Relaxed structures: SiSn

Films of SiSn with (001) faces were cut to different thicknesses. Hydrogen caps every broken bond. The in-plane lattice was held at the bulk's, and all atoms relaxed.

The (001) surface of SiSn (Pmma), 6.0 Å film, hydrogen-capped, relaxed in PBEsol (VASP):
8
Lattice="4.1688 0 0 0 4.2477 0 0 0 19.5218" pbc="T T F"
H 0.299 0 6.592
H 1.786 0 6.592
Sn 3.127 0 7.657
Si 3.127 2.124 9.131
Si 1.042 2.124 10.391
Sn 1.042 0 11.865
H 2.383 0 12.93
H 3.87 0 12.93

The (001) surface of SiSn (Pmma), 12.1 Å film, hydrogen-capped, relaxed in PBEsol (VASP):
12
Lattice="4.1688 0 0 0 4.2477 0 0 0 25.5572" pbc="T T F"
H 0.302 0 6.598
H 1.783 0 6.598
Sn 3.127 0 7.661
Si 3.127 2.124 9.14
Si 1.042 2.124 10.398
Sn 1.042 0 11.881
Sn 3.127 0 13.677
Si 3.127 2.124 15.159
Si 1.042 2.124 16.417
Sn 1.042 0 17.896
H 2.386 0 18.96
H 3.867 0 18.96

The (001) surface of SiSn (Pmma), 18.1 Å film, hydrogen-capped, relaxed in PBEsol (VASP):
16
Lattice="4.1688 0 0 0 4.2477 0 0 0 31.5926" pbc="T T F"
H 0.302 0 6.602
H 1.782 0 6.602
Sn 3.127 0 7.666
Si 3.127 2.124 9.145
Si 1.042 2.124 10.401
Sn 1.042 0 11.883
Sn 3.127 0 13.684
Si 3.127 2.124 15.169
Si 1.042 2.124 16.423
Sn 1.042 0 17.909
Sn 3.127 0 19.709
Si 3.127 2.124 21.192
Si 1.042 2.124 22.448
Sn 1.042 0 23.927
H 2.387 0 24.991
H 3.867 0 24.991
